Relaxed structures: La2ZnPtO6

In La2ZnPtO6, one Zn atom in 4 was replaced by Li, Al or Ga. All runs used one cell of 40 atoms, in which the atoms and the lattice relaxed.

La2ZnPtO6 (C2/m), relaxed in r2SCAN:
{"group": "C2/m", "cell": {"a": 9.776, "b": 5.549, "c": 5.687, "beta": 125.5}, "sites": [["La", "4i", 0.2497, 0, 0.7386], ["O", "4i", 0.2461, 0.5, 0.8387], ["O", "8j", 0.0546, 0.2518, 0.307], ["Pt", "2d", 0, 0.5, 0.5], ["Zn", "2a", 0, 0, 0]]}

La2ZnPtO6 (C2/m), relaxed in r2SCAN+D3(BJ)-ATM:
{"group": "C2/m", "cell": {"a": 9.751, "b": 5.535, "c": 5.68, "beta": 125.56}, "sites": [["La", "4i", 0.2498, 0, 0.7391], ["O", "4i", 0.2464, 0.5, 0.8387], ["O", "8j", 0.0542, 0.2517, 0.3065], ["Pt", "2d", 0, 0.5, 0.5], ["Zn", "2a", 0, 0, 0]]}

Li substituting for Zn in La2ZnPtO6 (C2/m), 1 in 4, relaxed in r2SCAN:
{"group": "C2/m", "cell": {"a": 11.354, "b": 11.082, "c": 9.738, "beta": 125.51}, "sites": [["La", "4i", 0.1281, 0, 0.7537], ["La", "4i", 0.1379, 0.5, 0.7569], ["La", "8j", 0.128, 0.245, 0.245], ["Li", "2a", 0, 0, 0], ["O", "4i", 0.0766, 0.5, 0.2509], ["O", "4i", 0.0877, 0, 0.2606], ["O", "8j", 0.0818, 0.2491, 0.7541], ["O", "8j", 0.1496, 0.1256, 0.0457], ["O", "8j", 0.153, 0.3739, 0.0526], ["O", "8j", 0.154, 0.3759, 0.5547], ["O", "8j", 0.156, 0.1242, 0.5583], ["Pt", "4e", 0.25, 0.25, 0], ["Pt", "4i", 0.2475, 0.5, 0.4957], ["Zn", "2b", 0, 0.5, 0], ["Zn", "4h", 0, 0.2501, 0.5]]}

Li substituting for Zn in La2ZnPtO6 (C2/m), 1 in 4, relaxed in PBEsol:
{"group": "C2/m", "cell": {"a": 11.31, "b": 10.997, "c": 9.689, "beta": 125.48}, "sites": [["La", "4i", 0.1282, 0, 0.7539], ["La", "4i", 0.1391, 0.5, 0.758], ["La", "8j", 0.1281, 0.2449, 0.2445], ["Li", "2a", 0, 0, 0], ["O", "4i", 0.0752, 0.5, 0.251], ["O", "4i", 0.087, 0, 0.2602], ["O", "8j", 0.0809, 0.249, 0.7541], ["O", "8j", 0.1493, 0.1254, 0.0461], ["O", "8j", 0.154, 0.3741, 0.0546], ["O", "8j", 0.1555, 0.3759, 0.5577], ["O", "8j", 0.1574, 0.1242, 0.5611], ["Pt", "4e", 0.25, 0.25, 0], ["Pt", "4i", 0.2474, 0.5, 0.4957], ["Zn", "2b", 0, 0.5, 0], ["Zn", "4h", 0, 0.2502, 0.5]]}

Li substituting for Zn in La2ZnPtO6 (C2/m), 1 in 4, relaxed in r2SCAN+D3(BJ)-ATM:
{"group": "C2/m", "cell": {"a": 11.336, "b": 11.052, "c": 9.713, "beta": 125.56}, "sites": [["La", "4i", 0.1276, 0, 0.7536], ["La", "4i", 0.1378, 0.5, 0.757], ["La", "8j", 0.1278, 0.245, 0.2449], ["Li", "2a", 0, 0, 0], ["O", "4i", 0.0766, 0.5, 0.2506], ["O", "4i", 0.0877, 0, 0.2598], ["O", "8j", 0.0819, 0.2493, 0.7537], ["O", "8j", 0.1489, 0.1255, 0.0448], ["O", "8j", 0.1528, 0.374, 0.0524], ["O", "8j", 0.1537, 0.3758, 0.5543], ["O", "8j", 0.1556, 0.1242, 0.5578], ["Pt", "4e", 0.25, 0.25, 0], ["Pt", "4i", 0.2475, 0.5, 0.4958], ["Zn", "2b", 0, 0.5, 0], ["Zn", "4h", 0, 0.2502, 0.5]]}

Al substituting for Zn in La2ZnPtO6 (C2/m), 1 in 4, spin-polarized, relaxed in r2SCAN:
{"group": "C2/m", "cell": {"a": 11.386, "b": 11.084, "c": 9.704, "beta": 125.53}, "sites": [["Al", "2a", 0, 0, 0], ["La", "4i", 0.1165, 0.5, 0.7477], ["La", "4i", 0.1208, 0, 0.7536], ["La", "8j", 0.1206, 0.2515, 0.2486], ["O", "4i", 0.1673, 0, 0.2404], ["O", "4i", 0.1756, 0.5, 0.26], ["O", "8j", 0.0905, 0.119, 0.9509], ["O", "8j", 0.0967, 0.1236, 0.4403], ["O", "8j", 0.0979, 0.3749, 0.9458], ["O", "8j", 0.1014, 0.3761, 0.4501], ["O", "8j", 0.1709, 0.2459, 0.7512], ["Pt", "4e", 0.25, 0.25, 0], ["Pt", "4i", 0.2467, 0, 0.4931], ["Zn", "2b", 0, 0.5, 0], ["Zn", "4h", 0, 0.2485, 0.5]]}

Al substituting for Zn in La2ZnPtO6 (C2/m), 1 in 4, spin-polarized, relaxed in PBEsol:
{"group": "C2/m", "cell": {"a": 11.348, "b": 11.001, "c": 9.67, "beta": 125.6}, "sites": [["Al", "2a", 0, 0, 0], ["La", "4i", 0.1164, 0.5, 0.7476], ["La", "4i", 0.1212, 0, 0.7548], ["La", "8j", 0.1201, 0.2519, 0.2486], ["O", "4i", 0.1679, 0, 0.2404], ["O", "4i", 0.1767, 0.5, 0.2601], ["O", "8j", 0.0909, 0.1198, 0.9503], ["O", "8j", 0.0951, 0.1236, 0.4372], ["O", "8j", 0.0969, 0.375, 0.9434], ["O", "8j", 0.1002, 0.3761, 0.4479], ["O", "8j", 0.1721, 0.2454, 0.7514], ["Pt", "4e", 0.25, 0.25, 0], ["Pt", "4i", 0.2465, 0, 0.4928], ["Zn", "2b", 0, 0.5, 0], ["Zn", "4h", 0, 0.2482, 0.5]]}

Al substituting for Zn in La2ZnPtO6 (C2/m), 1 in 4, spin-polarized, relaxed in r2SCAN+D3(BJ)-ATM:
{"group": "C2/m", "cell": {"a": 11.37, "b": 11.056, "c": 9.683, "beta": 125.59}, "sites": [["Al", "2a", 0, 0, 0], ["La", "4i", 0.1168, 0.5, 0.7476], ["La", "4i", 0.1211, 0, 0.7537], ["La", "8j", 0.1208, 0.2516, 0.2488], ["O", "4i", 0.1668, 0, 0.24], ["O", "4i", 0.1753, 0.5, 0.2597], ["O", "8j", 0.0906, 0.1192, 0.9511], ["O", "8j", 0.0967, 0.1237, 0.4406], ["O", "8j", 0.098, 0.375, 0.946], ["O", "8j", 0.1016, 0.3761, 0.4506], ["O", "8j", 0.1707, 0.2461, 0.751], ["Pt", "4e", 0.25, 0.25, 0], ["Pt", "4i", 0.2466, 0, 0.493], ["Zn", "2b", 0, 0.5, 0], ["Zn", "4h", 0, 0.2485, 0.5]]}

Ga substituting for Zn in La2ZnPtO6 (C2/m), 1 in 4, spin-polarized, relaxed in r2SCAN:
{"group": "C2/m", "cell": {"a": 11.409, "b": 11.107, "c": 9.744, "beta": 125.45}, "sites": [["Ga", "2a", 0, 0, 0], ["La", "4i", 0.1153, 0.5, 0.7486], ["La", "4i", 0.1197, 0, 0.7505], ["La", "8j", 0.1212, 0.2519, 0.2498], ["O", "4i", 0.1734, 0, 0.2477], ["O", "4i", 0.1748, 0.5, 0.2572], ["O", "8j", 0.0919, 0.1214, 0.9473], ["O", "8j", 0.0973, 0.3742, 0.9447], ["O", "8j", 0.0983, 0.1236, 0.4425], ["O", "8j", 0.1002, 0.3759, 0.4476], ["O", "8j", 0.1714, 0.2456, 0.7517], ["Pt", "4e", 0.25, 0.25, 0], ["Pt", "4i", 0.2486, 0, 0.4964], ["Zn", "2b", 0, 0.5, 0], ["Zn", "4h", 0, 0.249, 0.5]]}

Ga substituting for Zn in La2ZnPtO6 (C2/m), 1 in 4, spin-polarized, relaxed in PBEsol:
{"group": "C2/m", "cell": {"a": 11.37, "b": 11.023, "c": 9.712, "beta": 125.51}, "sites": [["Ga", "2a", 0, 0, 0], ["La", "4i", 0.1151, 0.5, 0.7487], ["La", "4i", 0.1197, 0, 0.7508], ["La", "8j", 0.1209, 0.2521, 0.2502], ["O", "4i", 0.1744, 0, 0.2483], ["O", "4i", 0.1753, 0.5, 0.2564], ["O", "8j", 0.0923, 0.1222, 0.9459], ["O", "8j", 0.0962, 0.374, 0.9422], ["O", "8j", 0.0972, 0.1236, 0.4403], ["O", "8j", 0.0988, 0.3758, 0.4452], ["O", "8j", 0.1726, 0.2448, 0.752], ["Pt", "4e", 0.25, 0.25, 0], ["Pt", "4i", 0.2489, 0, 0.4967], ["Zn", "2b", 0, 0.5, 0], ["Zn", "4h", 0, 0.2488, 0.5]]}

Ga substituting for Zn in La2ZnPtO6 (C2/m), 1 in 4, spin-polarized, relaxed in r2SCAN+D3(BJ)-ATM:
{"group": "C2/m", "cell": {"a": 11.395, "b": 11.078, "c": 9.721, "beta": 125.51}, "sites": [["Ga", "2a", 0, 0, 0], ["La", "4i", 0.1155, 0.5, 0.7485], ["La", "4i", 0.12, 0, 0.7505], ["La", "8j", 0.1215, 0.2519, 0.2499], ["O", "4i", 0.1731, 0, 0.2474], ["O", "4i", 0.1745, 0.5, 0.2569], ["O", "8j", 0.092, 0.1215, 0.9475], ["O", "8j", 0.0974, 0.3743, 0.9451], ["O", "8j", 0.0983, 0.1236, 0.4429], ["O", "8j", 0.1003, 0.3758, 0.4481], ["O", "8j", 0.1711, 0.2456, 0.7514], ["Pt", "4e", 0.25, 0.25, 0], ["Pt", "4i", 0.2486, 0, 0.4963], ["Zn", "2b", 0, 0.5, 0], ["Zn", "4h", 0, 0.249, 0.5]]}
